Relaxed structures: NiTiO3

In NiTiO3, one Ti atom in 8 was replaced by Te or Pb. All runs used one cell of 40 atoms, in which the atoms and the lattice relaxed.

Te substituting for Ti in NiTiO3 (R-3), 1 in 8, spin-polarized, not the ground state, relaxed in HSE06:
{"group": "R3", "cell": {"a": 10.18, "c": 13.734}, "sites": [["Ni", "3a", 0, 0, 0.1496], ["Ni", "3a", 0, 0, 0.8534], ["Ni", "9b", 0.0066, 0.5041, 0.8506], ["Ni", "9b", 0.1669, 0.8298, 0.482], ["O", "9b", 0.009, 0.1838, 0.0794], ["O", "9b", 0.0105, 0.6557, 0.7484], ["O", "9b", 0.0119, 0.1591, 0.7432], ["O", "9b", 0.0188, 0.3425, 0.5856], ["O", "9b", 0.0194, 0.8134, 0.5871], ["O", "9b", 0.1573, 0.1444, 0.2549], ["O", "9b", 0.1605, 0.6686, 0.5888], ["O", "9b", 0.1748, 0.0169, 0.4148], ["Te", "3a", 0, 0, 0.6398], ["Ti", "3a", 0, 0, 0.357], ["Ti", "9b", 0.1618, 0.3347, 0.9777], ["Ti", "9b", 0.1631, 0.8215, 0.6876]]}

Te substituting for Ti in NiTiO3 (R-3), 1 in 8, spin-polarized, not the ground state, relaxed in PBEsol:
{"group": "R3", "cell": {"a": 10.128, "c": 13.542}, "sites": [["Ni", "3a", 0, 0, 0.1519], ["Ni", "3a", 0, 0, 0.8515], ["Ni", "9b", 0.006, 0.5025, 0.8481], ["Ni", "9b", 0.1674, 0.8294, 0.484], ["O", "9b", 0.0074, 0.6548, 0.7491], ["O", "9b", 0.0104, 0.1803, 0.0811], ["O", "9b", 0.0107, 0.1619, 0.747], ["O", "9b", 0.0159, 0.8135, 0.5843], ["O", "9b", 0.0169, 0.3397, 0.5851], ["O", "9b", 0.1563, 0.1478, 0.2529], ["O", "9b", 0.1627, 0.6713, 0.5861], ["O", "9b", 0.1727, 0.491, 0.083], ["Te", "3a", 0, 0, 0.6377], ["Ti", "3a", 0, 0, 0.3571], ["Ti", "9b", 0.1646, 0.3351, 0.9776], ["Ti", "9b", 0.1666, 0.8244, 0.6888]]}

Te substituting for Ti in NiTiO3 (R-3), 1 in 8, spin-polarized, not the ground state, relaxed in r2SCAN:
{"group": "R3", "cell": {"a": 10.177, "c": 13.686}, "sites": [["Ni", "3a", 0, 0, 0.1506], ["Ni", "3a", 0, 0, 0.8522], ["Ni", "9b", 0.0063, 0.5034, 0.8496], ["Ni", "9b", 0.1671, 0.8296, 0.4828], ["O", "9b", 0.009, 0.6552, 0.7489], ["O", "9b", 0.0098, 0.1823, 0.0803], ["O", "9b", 0.011, 0.1601, 0.7449], ["O", "9b", 0.0178, 0.3411, 0.5852], ["O", "9b", 0.0179, 0.8136, 0.586], ["O", "9b", 0.1568, 0.1461, 0.2539], ["O", "9b", 0.1616, 0.6699, 0.5872], ["O", "9b", 0.1741, 0.4915, 0.0825], ["Te", "3a", 0, 0, 0.6378], ["Ti", "3a", 0, 0, 0.3577], ["Ti", "9b", 0.163, 0.3345, 0.9769], ["Ti", "9b", 0.1646, 0.8232, 0.6889]]}

Te substituting for Ti in NiTiO3 (R-3), 1 in 8, spin-polarized, not the ground state, relaxed in r2SCAN+rVV10:
{"group": "R3", "cell": {"a": 10.157, "c": 13.618}, "sites": [["Ni", "3a", 0, 0, 0.1505], ["Ni", "3a", 0, 0, 0.8518], ["Ni", "9b", 0.0065, 0.5031, 0.8498], ["Ni", "9b", 0.167, 0.8293, 0.4825], ["O", "9b", 0.009, 0.6549, 0.7492], ["O", "9b", 0.0098, 0.182, 0.0806], ["O", "9b", 0.0104, 0.1595, 0.7447], ["O", "9b", 0.0175, 0.8128, 0.5861], ["O", "9b", 0.018, 0.341, 0.5851], ["O", "9b", 0.1566, 0.1462, 0.2539], ["O", "9b", 0.1619, 0.67, 0.5869], ["O", "9b", 0.1737, 0.4914, 0.0829], ["Te", "3a", 0, 0, 0.6367], ["Ti", "3a", 0, 0, 0.3578], ["Ti", "9b", 0.1632, 0.3344, 0.9771], ["Ti", "9b", 0.1648, 0.8235, 0.689]]}

Pb substituting for Ti in NiTiO3 (R-3), 1 in 8, spin-polarized, not the ground state, relaxed in HSE06:
{"group": "R3", "cell": {"a": 10.145, "c": 13.838}, "sites": [["Ni", "3a", 0, 0, 0.151], ["Ni", "3a", 0, 0, 0.8508], ["Ni", "9b", 0.005, 0.503, 0.8495], ["Ni", "9b", 0.1677, 0.3358, 0.4821], ["O", "9b", 0.0098, 0.1829, 0.0805], ["O", "9b", 0.0102, 0.6871, 0.0794], ["O", "9b", 0.0142, 0.1663, 0.7488], ["O", "9b", 0.0178, 0.3423, 0.5885], ["O", "9b", 0.0184, 0.8204, 0.5826], ["O", "9b", 0.1573, 0.1459, 0.254], ["O", "9b", 0.16, 0.6724, 0.5888], ["O", "9b", 0.1749, 0.0184, 0.4138], ["Pb", "3a", 0, 0, 0.6368], ["Ti", "3a", 0, 0, 0.3566], ["Ti", "9b", 0.1665, 0.3349, 0.9771], ["Ti", "9b", 0.1693, 0.827, 0.6899]]}

Pb substituting for Ti in NiTiO3 (R-3), 1 in 8, spin-polarized, not the ground state, relaxed in PBEsol:
{"group": "R3", "cell": {"a": 10.112, "c": 13.609}, "sites": [["Ni", "3a", 0, 0, 0.153], ["Ni", "3a", 0, 0, 0.848], ["Ni", "9b", 0.0059, 0.5029, 0.8473], ["Ni", "9b", 0.168, 0.8307, 0.4839], ["O", "9b", 0.0074, 0.6553, 0.7473], ["O", "9b", 0.0106, 0.18, 0.0822], ["O", "9b", 0.0114, 0.1657, 0.7512], ["O", "9b", 0.0156, 0.8121, 0.5809], ["O", "9b", 0.0159, 0.3387, 0.5874], ["O", "9b", 0.1562, 0.1478, 0.2526], ["O", "9b", 0.1633, 0.6728, 0.5864], ["O", "9b", 0.1736, 0.4912, 0.0835], ["Pb", "3a", 0, 0, 0.631], ["Ti", "3a", 0, 0, 0.3572], ["Ti", "9b", 0.1668, 0.8327, 0.9772], ["Ti", "9b", 0.1705, 0.8291, 0.6905]]}

Pb substituting for Ti in NiTiO3 (R-3), 1 in 8, spin-polarized, not the ground state, relaxed in r2SCAN:
{"group": "R3", "cell": {"a": 10.151, "c": 13.778}, "sites": [["Ni", "3a", 0, 0, 0.1518], ["Ni", "3a", 0, 0, 0.8496], ["Ni", "9b", 0.0055, 0.5029, 0.8486], ["Ni", "9b", 0.168, 0.8317, 0.4828], ["O", "9b", 0.0088, 0.6559, 0.7469], ["O", "9b", 0.0102, 0.1815, 0.0814], ["O", "9b", 0.0127, 0.1658, 0.7499], ["O", "9b", 0.0168, 0.3405, 0.5877], ["O", "9b", 0.0171, 0.8168, 0.5819], ["O", "9b", 0.1568, 0.1469, 0.2532], ["O", "9b", 0.1615, 0.6726, 0.5876], ["O", "9b", 0.1752, 0.0171, 0.4153], ["Pb", "3a", 0, 0, 0.6341], ["Ti", "3a", 0, 0, 0.3574], ["Ti", "9b", 0.1666, 0.3345, 0.9765], ["Ti", "9b", 0.1695, 0.8276, 0.6907]]}

Pb substituting for Ti in NiTiO3 (R-3), 1 in 8, spin-polarized, not the ground state, relaxed in r2SCAN+rVV10:
{"group": "R3", "cell": {"a": 10.13, "c": 13.714}, "sites": [["Ni", "3a", 0, 0, 0.1515], ["Ni", "3a", 0, 0, 0.8495], ["Ni", "9b", 0.0057, 0.5027, 0.8488], ["Ni", "9b", 0.1679, 0.8314, 0.4825], ["O", "9b", 0.0085, 0.6557, 0.747], ["O", "9b", 0.0103, 0.1814, 0.0814], ["O", "9b", 0.0124, 0.1655, 0.7499], ["O", "9b", 0.0167, 0.8162, 0.582], ["O", "9b", 0.0167, 0.3401, 0.5876], ["O", "9b", 0.1567, 0.147, 0.2531], ["O", "9b", 0.1618, 0.6727, 0.5873], ["O", "9b", 0.1749, 0.4914, 0.0823], ["Pb", "3a", 0, 0, 0.6334], ["Ti", "3a", 0, 0, 0.3574], ["Ti", "9b", 0.1666, 0.3344, 0.9767], ["Ti", "9b", 0.1694, 0.8279, 0.6906]]}
